Relaxed structures: RuCuO4

Films of RuCuO4 were cut with (001) or (010) faces. Each has the bulk's composition, and bare surfaces. Indices refer to the conventional cell of the ordered crystal (P21/c). On the tetragonal axes of the simpler crystal in which Cu and Ru aren't told apart, (001) is of the type {101} and (010) is of the type {100}. The in-plane lattice was held at the bulk's, and all atoms relaxed.

RuCuO4 (P21/c), relaxed in PBEsol:
{"group": "P2_1/c", "cell": {"a": 5.341, "b": 4.374, "c": 5.492, "beta": 110.67}, "sites": [["Cu", "2a", 0, 0, 0], ["O", "4e", 0.173, 0.7057, 0.8702], ["O", "4e", 0.3477, 0.2273, 0.1777], ["Ru", "2d", 0.5, 0, 0.5]]}

The (001) surface of RuCuO4 (P21/c), 10.3 Å film, relaxed in r2SCAN:
24
Lattice="5.3272 0 0 0 4.3888 0 0 0 22.534" pbc="T T F"
O 1.943 3.408 6.496
O 4.599 3.056 6.757
Ru 0.809 2.401 7.398
Cu 3.358 4.322 7.377
O 2.157 1.235 7.966
O 4.863 0.957 8.23
O 0.947 3.156 9.08
O 3.617 3.446 9.339
Ru 5.035 0.079 9.938
Cu 2.452 2.16 9.981
O 1.277 0.866 10.549
O 3.95 1.247 10.875
O 5.266 3.442 11.659
O 2.612 3.06 11.985
Ru 4.181 2.273 12.596
Cu 1.437 4.355 12.553
O 0.271 1.251 13.195
O 2.942 0.962 13.454
O 4.353 3.151 14.304
O 1.732 3.43 14.568
Ru 3.079 0.207 15.136
Cu 0.531 2.127 15.157
O 4.617 0.861 15.777
O 1.946 1.213 16.038

The (001) surface of RuCuO4 (P21/c), 10.3 Å film, relaxed in PBEsol:
24
Lattice="5.3411 0 0 0 4.3741 0 0 0 22.534" pbc="T T F"
O 1.922 3.389 6.518
O 4.601 3.047 6.781
Ru 0.791 2.383 7.428
Cu 3.347 4.295 7.404
O 2.147 1.227 7.992
O 4.874 0.96 8.247
O 0.933 3.153 9.096
O 3.618 3.442 9.348
Ru 5.049 0.073 9.948
Cu 2.453 2.163 9.998
O 1.273 0.869 10.562
O 3.965 1.244 10.89
O 5.275 3.431 11.644
O 2.626 3.056 11.972
Cu 1.446 4.35 12.536
Ru 4.191 2.26 12.586
O 0.281 1.255 13.186
O 2.966 0.966 13.438
O 4.366 3.147 14.287
O 1.752 3.415 14.541
Ru 3.108 0.196 15.106
Cu 0.552 2.107 15.13
O 4.639 0.86 15.753
O 1.977 1.202 16.016

The (010) surface of RuCuO4 (P21/c), 8.7 Å film, relaxed in r2SCAN:
24
Lattice="5.5106 0.0152 0 -1.8772 4.9855 0 0 0 21.5485" pbc="T T F"
O -0.748 3.558 6.213
O 2.991 1.415 6.515
Ru 4.297 2.341 7.326
Cu 2.324 0.015 7.492
O 5.053 0.89 7.976
O 0.696 3.276 8.167
O 3.416 3.192 8.648
O 1.763 0.885 9.057
Ru 1.706 2.695 9.614
Cu 0.076 0.144 9.756
O 1.93 4.457 10.303
O 0.173 2.147 10.562
O 2.928 2.155 10.986
O -0.825 4.45 11.245
Cu 2.831 0.152 11.792
Ru 4.462 2.703 11.935
O 4.518 0.893 12.491
O 0.661 3.185 12.901
O 3.451 3.284 13.381
O 2.298 0.883 13.572
Cu 5.079 0.023 14.056
Ru 1.542 2.334 14.222
O 0.236 1.408 15.033
O 2.007 3.566 15.335

The (010) surface of RuCuO4 (P21/c), 8.7 Å film, relaxed in PBEsol:
24
Lattice="5.4923 -0.0001 0 -1.8849 4.9974 0 0 0 21.5485" pbc="T T F"
O -0.725 3.586 6.234
O 3.006 1.412 6.528
Ru 4.294 2.348 7.357
Cu 2.308 0 7.473
O 5.023 0.884 8.022
O 0.652 3.266 8.179
O 3.367 3.207 8.645
O 1.764 0.893 9.035
Ru 1.698 2.686 9.615
Cu 0.068 0.146 9.763
O 1.9 4.435 10.313
O 0.174 2.123 10.568
O 2.921 2.123 10.98
O -0.846 4.435 11.235
Cu 2.814 0.146 11.785
Ru 4.444 2.686 11.933
O 4.51 0.893 12.513
O 0.621 3.207 12.904
O 3.398 3.266 13.369
O 2.277 0.884 13.526
Cu 5.055 0 14.076
Ru 1.548 2.349 14.191
O 0.26 1.412 15.02
O 2.021 3.586 15.314
